Relaxed structures: Li2Mg2BiAs

One point defect at a time was put into Li2Mg2BiAs: Mg vacancy (11-fold site); Mg vacancy (3-fold site). The perfect cell has 36 atoms. Its lattice was held, and the atoms relaxed.

Li2Mg2BiAs (Pmm2), relaxed in PBEsol:
{"group": "Pmm2", "cell": {"a": 4.052, "b": 12.542, "c": 7.048}, "sites": [["As", "1d", 0.5, 0.5, 0.2596], ["As", "2g", 0, 0.3445, 0.7467], ["Bi", "1a", 0, 0, 0.7397], ["Bi", "2h", 0.5, 0.1767, 0.2551], ["Li", "1b", 0, 0.5, 0.0014], ["Li", "1c", 0.5, 0, 0.0074], ["Li", "2g", 0, 0.1817, 0.9812], ["Li", "2h", 0.5, 0.3482, 0.9945], ["Mg", "1a", 0, 0, 0.3346], ["Mg", "1d", 0.5, 0.5, 0.6486], ["Mg", "2g", 0, 0.3533, 0.3629], ["Mg", "2h", 0.5, 0.1905, 0.664]]}

A neutral Mg vacancy (11-fold site) in Li2Mg2BiAs (Pmm2), 36-atom cell, relaxed in PBEsol:
35
Lattice="8.1042 0 0 4.0521 -7.048 0 -4.0521 0 -12.5418" pbc="T T T"
Mg 0.021 -2.366 -10.506
Mg 4.031 -2.366 -10.506
Li 2.026 -0.064 -10.504
Bi -0.042 -5.193 -10.405
Bi 4.094 -5.193 -10.405
Li -2.026 -0.029 -10.431
Li 4.061 -6.913 -8.16
Li 8.096 -6.913 -8.16
Bi 2.026 -1.804 -8.217
Bi 6.078 -1.803 -8.232
Mg 2.026 -4.687 -8.039
Mg 6.078 -4.696 -8.043
Li 6.078 -7.015 -6.058
Li 10.13 -7.01 -6.084
As 4.062 -5.282 -6.139
As 8.094 -5.282 -6.139
Mg 0.016 -2.598 -5.966
Mg 4.036 -2.598 -5.966
As 6.078 -1.852 -4.201
As 2.026 -1.823 -4.152
Li -0.006 -0.034 -4.177
Li 4.058 -0.034 -4.177
Mg 2.026 -4.606 -4.119
Mg 6.078 -4.583 -4.115
Li 10.13 -7.008 -2.298
As 3.98 -5.28 -2.332
As 8.176 -5.28 -2.332
Mg 4.092 -2.625 -2.317
Mg 8.064 -2.625 -2.317
Li 6.078 -6.86 -2.214
Mg 10.13 -4.681 -0.388
Li 4.083 -6.785 -0.213
Li 8.073 -6.785 -0.213
Bi 6.078 -1.837 -0.152
Bi 2.026 -1.771 -0.149

A neutral Mg vacancy (3-fold site) in Li2Mg2BiAs (Pmm2), 36-atom cell, relaxed in PBEsol:
35
Lattice="8.1042 0 0 4.0521 -7.048 0 -4.0521 0 -12.5418" pbc="T T T"
Bi 4.052 -5.176 -10.458
Bi 0 -5.215 -10.443
Mg 0 -2.373 -10.445
Mg 4.052 -2.324 -10.387
Li -2.012 -0.042 -10.437
Li 2.012 -0.042 -10.437
Li 8.104 -6.985 -8.169
Li 4.052 -6.868 -8.173
Bi 1.982 -1.816 -8.223
Bi 6.122 -1.816 -8.223
Mg 1.933 -4.658 -7.91
Mg 6.171 -4.658 -7.91
As 8.104 -5.421 -6.116
As 4.052 -5.255 -6.115
Mg 4.052 -2.531 -5.973
Li 2.026 -0.054 -6.049
Li 6.079 -0.054 -6.049
Mg 1.904 -4.49 -4.318
Mg 6.201 -4.49 -4.318
Li 0 -0.104 -4.229
As 2.079 -1.812 -4.108
As 6.025 -1.812 -4.108
Li 4.052 -0.072 -4.137
Mg 4.052 -2.565 -2.406
Mg 8.104 -2.549 -2.449
Li 6.082 -6.975 -2.303
Li 10.127 -6.975 -2.303
As 4.052 -5.269 -2.248
As 8.104 -5.237 -2.243
Mg 6.064 -4.655 -0.377
Mg 10.145 -4.655 -0.377
Li 4.052 -6.895 -0.207
Li 8.104 -6.893 -0.195
Bi 2.012 -1.784 -0.132
Bi 6.092 -1.784 -0.132
